CsRb2VF7 (P4/mbm)

The starting structure is that of Rb3NiF7 (P4/mbm), with Ni replaced by V, and the Rb on one of its sites replaced by Cs.

VASP relaxed the atoms and the lattice in PBE+U, with PBE PAW potentials (F, V_pv, Rb_sv, Cs_sv), a 520 eV cutoff, Gaussian smearing of 0.05 eV, U = 3.25 eV on V d and 3×3×4 k-points along the computed cell's own vectors. r2SCAN was run once at that geometry, with no U, from the same starting spins. The spins are collinear and spin–orbit coupling is left out, so no moment has an orbital part. An atom's moment is the part within a sphere round it, so the atoms' moments needn't add up to the cell's. In a test, such moments on V to Ni lay typically 0.2 to 0.4 μB from measured ordered moments. In a test, a search of spin orders like the one below ended with antiparallel spins for three in four known antiferromagnets, and with parallel ones for seven in eight ferromagnets.

Computing times, on virtual CPUs of a shared Intel Xeon server
Method | k-points | Work | Runs | Total CPU time
PBE+U (VASP) | 3×3×4 | 1 cell of 22 atoms, relaxed | 4 | 85 min
r2SCAN (VASP) | 3×3×4 | 1 cell of 22 atoms, fixed geometry | 1 | 68 min
A total includes any relaxation, mostly from another method's geometry, and further runs for band edges, spin states, other properties or references, whose cells and meshes can differ.

The PBE+U formation energy is against the pure elements, each relaxed by the same method but with no U on V. It includes the fitted corrections of Wang et al. (2021) that the Materials Project uses: −0.462 eV for each F and −1.700 eV for each V. In a test on known compounds, such values lay typically 0.05 eV per atom from measured enthalpies, and over 0.18 in one case of ten. It doesn't show whether the crystal is stable against other compounds.

The crystal is tetragonal (P4/mbm). Its 22-atom cell in JSON:
{"lattice_angstrom": [[8.4477, 0.0, 0.0], [0.0, 8.4477, 0.0], [0.0, 0.0, 6.0179]], "species": ["F", "F", "F", "F", "F", "F", "F", "F", "F", "F", "F", "F", "F", "F", "V", "V", "Rb", "Rb", "Rb", "Rb", "Cs", "Cs"], "fractional": [[0.389, 0.889, 0.7791], [0.611, 0.111, 0.7791], [0.111, 0.389, 0.7791], [0.889, 0.611, 0.7791], [0.389, 0.889, 0.2209], [0.889, 0.611, 0.2209], [0.111, 0.389, 0.2209], [0.611, 0.111, 0.2209], [0.0, 0.0, 0.5], [0.5, 0.5, 0.5], [0.8414, 0.3414, 0.0], [0.3414, 0.1586, 0.0], [0.6586, 0.8414, 0.0], [0.1586, 0.6586, 0.0], [0.0, 0.5, 0.0], [0.5, 0.0, 0.0], [0.1945, 0.6945, 0.5], [0.6945, 0.8055, 0.5], [0.3055, 0.1945, 0.5], [0.8055, 0.3055, 0.5], [0.5, 0.5, 0.0], [0.0, 0.0, 0.0]]}

Spin moments in μB, in the same order of atoms:
PBE+U: −0.01 −0.01 −0.01 −0.01 −0.01 −0.01 −0.01 −0.01 0.00 0.00 0.01 0.01 0.01 0.01 0.98 0.98 0.00 0.00 0.00 0.00 0.00 0.00
r2SCAN: −0.01 −0.01 −0.01 −0.01 −0.01 −0.01 −0.01 −0.01 0.00 0.00 0.01 0.01 0.01 0.01 0.96 0.96 0.00 0.00 0.00 0.00 0.00 0.00

Property | Method and value
Net spin moment of the 22-atom cell | PBE+U gives 2.00 μB, r2SCAN gives 2.00 μB
Formation energy | PBE+U gives −3.134 eV/atom
Volume | PBE+U gives 19.52 Å³ per atom

In PBE+U the state given has parallel spins, and a gap at the computed k-points. Its spins started with sizes of 3 μB on V. The crystal was first relaxed from a start with parallel spins, and one other pattern of signs was then tried at that geometry. The first state is the one given. The other had antiparallel spins that cancel, and lay within 1 meV per atom of V of it, above or below. So small a difference leaves the true order open. The relaxation kept the symmetry of the atoms and their starting spins. Any distortions of under 0.02 Å were then averaged out.